Relaxed structures: Rh2CuAl

In Rh2CuAl, one Al atom in 8 was replaced by Ga or Hg. All runs used one cell of 32 atoms, in which the atoms and the lattice relaxed.

Rh2CuAl (P4/mmm), relaxed in r2SCAN+SOC:
{"group": "P4/mmm", "cell": {"a": 4.177, "c": 2.963}, "sites": [["Al", "1c", 0.5, 0.5, 0], ["Cu", "1a", 0, 0, 0], ["Rh", "2e", 0, 0.5, 0.5]]}

Ga substituting for Al in Rh2CuAl (P4/mmm), 1 in 8, relaxed in r2SCAN:
{"group": "I4/mmm", "cell": {"a": 8.359, "c": 11.853}, "sites": [["Al", "2a", 0, 0, 0], ["Al", "4c", 0, 0.5, 0], ["Al", "4d", 0, 0.5, 0.25], ["Al", "4e", 0, 0, 0.2493], ["Cu", "8f", 0.25, 0.25, 0.25], ["Cu", "8h", 0.2494, 0.2494, 0], ["Ga", "2b", 0, 0, 0.5], ["Rh", "16n", 0, 0.25, 0.125], ["Rh", "16n", 0, 0.2504, 0.3749]]}

Ga substituting for Al in Rh2CuAl (P4/mmm), 1 in 8, relaxed in PBEsol:
{"group": "I4/mmm", "cell": {"a": 8.331, "c": 11.82}, "sites": [["Al", "2b", 0, 0, 0.5], ["Al", "4c", 0, 0.5, 0], ["Al", "4d", 0, 0.5, 0.25], ["Al", "4e", 0, 0, 0.2506], ["Cu", "8f", 0.25, 0.25, 0.25], ["Cu", "8h", 0.2494, 0.2494, 0.5], ["Ga", "2a", 0, 0, 0], ["Rh", "16n", 0, 0.25, 0.3749], ["Rh", "16n", 0, 0.2503, 0.125]]}

Ga substituting for Al in Rh2CuAl (P4/mmm), 1 in 8, relaxed in r2SCAN+SOC:
{"group": "I4/mmm", "cell": {"a": 8.36, "c": 11.851}, "sites": [["Al", "2a", 0, 0, 0], ["Al", "4c", 0, 0.5, 0], ["Al", "4d", 0, 0.5, 0.25], ["Al", "4e", 0, 0, 0.2493], ["Cu", "8f", 0.25, 0.25, 0.25], ["Cu", "8h", 0.2494, 0.2494, 0], ["Ga", "2b", 0, 0, 0.5], ["Rh", "16n", 0, 0.25, 0.125], ["Rh", "16n", 0, 0.2504, 0.3749]]}

Hg substituting for Al in Rh2CuAl (P4/mmm), 1 in 8, relaxed in r2SCAN:
{"group": "I4/mmm", "cell": {"a": 8.404, "c": 11.941}, "sites": [["Al", "2b", 0, 0, 0.5], ["Al", "4c", 0, 0.5, 0], ["Al", "4d", 0, 0.5, 0.25], ["Al", "4e", 0, 0, 0.2507], ["Cu", "8f", 0.25, 0.25, 0.25], ["Cu", "8h", 0.2483, 0.2483, 0], ["Hg", "2a", 0, 0, 0], ["Rh", "16n", 0, 0.248, 0.376], ["Rh", "16n", 0, 0.2597, 0.1301]]}

Hg substituting for Al in Rh2CuAl (P4/mmm), 1 in 8, relaxed in PBEsol:
{"group": "I4/mmm", "cell": {"a": 8.374, "c": 11.901}, "sites": [["Al", "2a", 0, 0, 0], ["Al", "4c", 0, 0.5, 0], ["Al", "4d", 0, 0.5, 0.25], ["Al", "4e", 0, 0, 0.2499], ["Cu", "8f", 0.25, 0.25, 0.25], ["Cu", "8h", 0.2484, 0.2484, 0.5], ["Hg", "2b", 0, 0, 0.5], ["Rh", "16n", 0, 0.2482, 0.1241], ["Rh", "16n", 0, 0.2593, 0.3702]]}

Hg substituting for Al in Rh2CuAl (P4/mmm), 1 in 8, relaxed in r2SCAN+SOC:
{"group": "I4/mmm", "cell": {"a": 8.404, "c": 11.936}, "sites": [["Al", "2a", 0, 0, 0], ["Al", "4c", 0, 0.5, 0], ["Al", "4d", 0, 0.5, 0.25], ["Al", "4e", 0, 0, 0.2494], ["Cu", "8f", 0.25, 0.25, 0.25], ["Cu", "8h", 0.2483, 0.2483, 0.5], ["Hg", "2b", 0, 0, 0.5], ["Rh", "16n", 0, 0.248, 0.124], ["Rh", "16n", 0, 0.2595, 0.3701]]}
